Orthorhombic SrZnO2 from first principles

SrZnO2 was modelled from BaZnO2 (Cmcm) by replacing Ba by Sr.

HSE06: hybrid DFT (our DFT code), gave the structure
r2SCAN: meta-GGA DFT (our DFT code), relaxed for itself
SevenNet-0: machine-learned potential, relaxed for itself
MS1: meta-GGA DFT (VASP), relaxed for itself

Computing times, on virtual CPUs of a shared AMD EPYC server
Method | k-points | One run
HSE06 (our DFT code) | 7×7×4 | 76 s on 2 CPUs
HSE06 (VASP) | 5×5×3 | not given
r2SCAN (our DFT code) | 7×7×4 | 39 s on 1 CPU
MS1 (VASP) | 7×7×4 | not given
mBJ (VASP) | 7×7×4 | not given
DD-r2SCANH (VASP) | 4×4×2 | not given
HSE06+BSE (VASP) | 8×8×4 | not given
SevenNet-0 | n/a | under 1 s on 1 CPU
One run is the wall time to compute the 8-atom cell from scratch, at fixed geometry with those k-points, plus any analysis of its bands, orbitals and charges, which differs between methods. One run of DD-r2SCANH (VASP) leaves out the run for its permittivity. Semilocal runs correct the energies, forces and stresses of HSE06 (VASP) for a coarse k-mesh, and a single run's time leaves them out. The time of a method with +BSE in its name includes its semilocal bands and screening, but not the run whose gap it borrows.

MS1 is a meta-GGA “made simple”, with one fitted parameter. MS1 typically makes a semiconductor's gap 0.6 eV too narrow.

The crystal is orthorhombic, Cmcm (No. 63), with a = 3.342 Å, b = 11.394 Å, c = 5.816 Å. Its sites are O 4a (0, 0, 0), 4c (0, 0.2902, 1/4); Zn 4c (0, 0.1173, 3/4); Sr 4c (0, 0.6196, 1/4). Sr has 6 O at 2.56 to 2.60 Å; Zn has 4 O at 1.98 Å.

At 0 K, PBEsol in our DFT code finds it unstable against strain.

Band gap (eV): HSE06 gives 3.77, r2SCAN gives 2.70, MS1 gives 2.41
Formation energy (eV/atom): HSE06 gives −2.146, r2SCAN gives −2.319, SevenNet-0 gives −2.112, MS1 gives −2.144
Volume per atom (Å³): HSE06 gives 13.84, r2SCAN gives 13.78, SevenNet-0 gives 14.33, MS1 gives 14.10
Harmonic-mean electron mass (m_e): r2SCAN gives 0.334, MS1 gives 0.323
Harmonic-mean hole mass (m_e): r2SCAN gives 1.23

In HSE06 the gap is direct; the valence edge is mainly O p; the conduction edge is mainly Zn s and O s. The hybrid DD-r2SCANH in the program VASP disagrees on the band gap, giving 4.96 eV. Excitons were added by the Bethe-Salpeter equation (HSE06+BSE, in VASP), on r2SCAN bands moved rigidly to the gap of HSE06. The equation's k-mesh and limited bands can put its refractive index 5% off, or 10% near the absorption edge. HSE06's gap is often 1 to 3 eV too narrow in a wide-gap crystal, and about 1 eV in a thin film, which puts the excitons too low by as much, and an index up to 15% too high. In HSE06+BSE, the mean refractive index at 589 nm is 2.06.